Relaxed structures: Mg3P2O8

In Mg3P2O8, every P atom was replaced by N or As. Each began in the structure of Mg3P2O8, and the atoms and the lattice relaxed within its symmetry.

Mg3As2O8 (P21/c), relaxed in PBE (VASP):
{"group": "P2_1/c", "cell": {"a": 5.368, "b": 8.47, "c": 9.136, "beta": 119.87}, "sites": [["As", "4e", 0.1553, 0.1956, 0.1974], ["Mg", "2b", 0.5, 0, 0], ["Mg", "4e", 0.4943, 0.6435, 0.8965], ["O", "4e", 0.2079, 0.6978, 0.3827], ["O", "4e", 0.2415, 0.1481, 0.0448], ["O", "4e", 0.3013, 0.0646, 0.3627], ["O", "4e", 0.3339, 0.1251, 0.761]]}

Mg3As2O8 (P21/c), held on the lattice of Mg3P2O8, relaxed in PBE (VASP):
{"group": "P2_1/c", "cell": {"a": 5.117, "b": 8.322, "c": 8.941, "beta": 120.47}, "sites": [["As", "4e", 0.1397, 0.1948, 0.1926], ["Mg", "2b", 0.5, 0, 0], ["Mg", "4e", 0.4833, 0.1389, 0.5983], ["O", "4e", 0.2036, 0.1487, 0.0276], ["O", "4e", 0.2359, 0.6966, 0.3821], ["O", "4e", 0.2923, 0.0603, 0.3582], ["O", "4e", 0.321, 0.1219, 0.7576]]}
